Relaxed structures: RbLiTa2O6

Biaxial strain was applied to RbLiTa2O6 in the (001) plane. Positive strain is tensile. Indices refer to the conventional cell of the ordered crystal (Amm2). The atoms and the rest of the lattice relaxed, so that the only stress is the imposed one.

RbLiTa2O6 (Amm2), -1% biaxial strain in the (001) plane, relaxed in PBE (VASP):
{"group": "Amm2", "cell": {"a": 7.894, "b": 5.621, "c": 5.841}, "sites": [["Li", "2a", 0, 0, 0.3913], ["O", "2a", 0, 0, 0.0597], ["O", "2b", 0.5, 0, 0.0378], ["O", "8f", 0.2378, 0.246, 0.2947], ["Rb", "2b", 0.5, 0, 0.5275], ["Ta", "4c", 0.245, 0, 0.0104]]}

RbLiTa2O6 (Amm2), -2% biaxial strain in the (001) plane, relaxed in PBE (VASP):
{"group": "Amm2", "cell": {"a": 7.814, "b": 5.564, "c": 5.894}, "sites": [["Li", "2a", 0, 0, 0.3889], ["O", "2a", 0, 0, 0.062], ["O", "2b", 0.5, 0, 0.0402], ["O", "8f", 0.2374, 0.2455, 0.2948], ["Rb", "2b", 0.5, 0, 0.5278], ["Ta", "4c", 0.245, 0, 0.009]]}

RbLiTa2O6 (Amm2), -3% biaxial strain in the (001) plane, relaxed in PBE (VASP):
{"group": "Amm2", "cell": {"a": 7.735, "b": 5.507, "c": 5.954}, "sites": [["Li", "2a", 0, 0, 0.3863], ["O", "2a", 0, 0, 0.0648], ["O", "2b", 0.5, 0, 0.0432], ["O", "8f", 0.237, 0.2451, 0.2949], ["Rb", "2b", 0.5, 0, 0.528], ["Ta", "4c", 0.2449, 0, 0.0071]]}

RbLiTa2O6 (Amm2), -3% biaxial strain in the (001) plane, other dimensions held, relaxed in PBE (VASP):
{"group": "Amm2", "cell": {"a": 7.735, "b": 5.507, "c": 5.793}, "sites": [["Li", "2a", 0, 0, 0.3954], ["O", "2a", 0, 0, 0.062], ["O", "2b", 0.5, 0, 0.0406], ["O", "8f", 0.2369, 0.2441, 0.2918], ["Rb", "2b", 0.5, 0, 0.5286], ["Ta", "4c", 0.245, 0, 0.011]]}
